Relaxed structures: BaTiO3

Hydrostatic pressure was applied to BaTiO3. The atoms and the lattice relaxed at each pressure.

BaTiO3 (R3m), relaxed in PW91 (SIESTA):
{"group": "R3m", "cell": {"a": 5.727, "c": 7.061}, "sites": [["Ba", "3a", 0, 0, 0.0018], ["O", "9b", 0.1699, 0.3397, 0.3176], ["Ti", "3a", 0, 0, 0.5164]]}

BaTiO3 (R3m), at 2.5 GPa, relaxed in PBEsol (VASP):
{"group": "R3m", "cell": {"a": 5.603, "c": 6.875}, "sites": [["Ba", "3a", 0, 0, 0.9987], ["O", "9b", 0.168, 0.336, 0.3216], ["Ti", "3a", 0, 0, 0.5075]]}

BaTiO3 (R3m), at 2.5 GPa, relaxed in PW91 (SIESTA):
{"group": "R3m", "cell": {"a": 5.687, "c": 6.997}, "sites": [["Ba", "3a", 0, 0, 0.0003], ["O", "9b", 0.1691, 0.3382, 0.3191], ["Ti", "3a", 0, 0, 0.5133]]}

BaTiO3 (R3m), at 5 GPa, relaxed in PBEsol (VASP):
{"group": "R3m", "cell": {"a": 5.574, "c": 6.833}, "sites": [["Ba", "3a", 0, 0, 0.9975], ["O", "9b", 0.1675, 0.335, 0.3231], ["Ti", "3a", 0, 0, 0.5043]]}

BaTiO3 (R3m), at 5 GPa, relaxed in PW91 (SIESTA):
{"group": "R3m", "cell": {"a": 5.654, "c": 6.946}, "sites": [["Ba", "3a", 0, 0, 0.9993], ["O", "9b", 0.1685, 0.337, 0.3204], ["Ti", "3a", 0, 0, 0.5106]]}

BaTiO3 (R3m), at 7.5 GPa, relaxed in PBEsol (VASP) (doubtful):
{"group": "R3m", "cell": {"a": 5.548, "c": 6.798}, "sites": [["Ba", "3a", 0, 0, 0.9965], ["O", "9b", 0.1671, 0.3343, 0.3244], ["Ti", "3a", 0, 0, 0.5014]]}

BaTiO3 (R3m), at 7.5 GPa, relaxed in PW91 (SIESTA):
{"group": "R3m", "cell": {"a": 5.623, "c": 6.898}, "sites": [["Ba", "3a", 0, 0, 0.9979], ["O", "9b", 0.168, 0.336, 0.322], ["Ti", "3a", 0, 0, 0.5071]]}
